Ta2WTi (F-43m)

This crystal was built from Ta2WMo (F-43m) by replacing Mo by Ti.

How was it computed?
Structure relaxed by r2SCAN in the program VASP. Relaxed separately: PBEsol (VASP).

Computing times, on virtual CPUs of a shared Intel Xeon server
Method | k-points | One run
r2SCAN (VASP) | 10×10×10 | not given
PBEsol (VASP) | 10×10×10 | not given
TPSS (VASP) | 10×10×10 | not given
TM (VASP) | 10×10×10 | not given
HSEsol (VASP) | 8×8×8 | not given
PBEsol+DMFT (w2dynamics) | 16×16×16 | 5.3 min on 8 CPUs
One run is the wall time to compute the 4-atom cell from scratch, at fixed geometry with those k-points, plus any analysis of its bands, orbitals and charges, which differs between methods. HSEsol (VASP) takes its exact exchange from every second k-point along each axis. DMFT's k-points and times are for primitive cells, which can have fewer atoms, and one run covers its bands and all the iterations of its loop.

The thermal expansion is from quasi-harmonic theory to first order, for the perfect crystal. Against 74 measured crystals, r2SCAN's mean coefficient was typically 10% off, and one time in ten 30% or more. PBEsol's was no worse, at 9% and 21%. The phonons were computed in supercells, with k-meshes of their own and a smearing of 0.3 eV. The learned potential's expansion is only a rough guide: typically 10% off PBEsol's, and at times a third or more. A metal's electrons add a small part, which the learned potential leaves out. The heat capacity is that of harmonic phonons and any free electrons at the static lattice, with the work of expansion. Against 65 measured crystals, the heat capacity in r2SCAN or PBEsol was typically 1.5% off, and one time in ten 5% or more.

Where are the atoms?
data_Ta2WTi
_symmetry_space_group_name_H-M 'F-43m'
_symmetry_Int_Tables_number 216
_cell_length_a 6.489
_cell_length_b 6.489
_cell_length_c 6.489
_cell_angle_alpha 90
_cell_angle_beta 90
_cell_angle_gamma 90
loop_
_atom_site_label
_atom_site_fract_x
_atom_site_fract_y
_atom_site_fract_z
Ti1 0.25 0.25 0.75
Ta1 0 0 0
Ta2 0.25 0.25 0.25
W1 0 0 0.5

What is known of its stability?
At 0 K, r2SCAN finds no imaginary vibration at the zone centre. In r2SCAN it is unstable against its elements.

What does the calculation predict?
Property | Method and value
Formation energy (eV/atom) | r2SCAN gives 0.041, PBEsol gives 0.022
Volume per atom (Å³) | r2SCAN gives 17.07, PBEsol gives 16.65
Mean linear thermal expansion coefficient at 300 K (10⁻⁶/K) | r2SCAN gives 7.03, PBEsol gives 7.10
Heat capacity at constant pressure at 300 K (J/(K·mol of atoms)) | r2SCAN gives 25.1, PBEsol gives 25.1

It has no band gap in r2SCAN, and the states at the Fermi level are mainly Ta d and Ti d. It has none in HSEsol either. Dynamical mean-field theory (PBEsol+DMFT in w2dynamics; U = 3.7 eV and J = 0.57 eV on Ti d) describes the paramagnet at 600 K. Such results depend on U and J. The paramagnet is a Fermi liquid. It has a mass enhancement of 1.1 and no large unscreened d moment.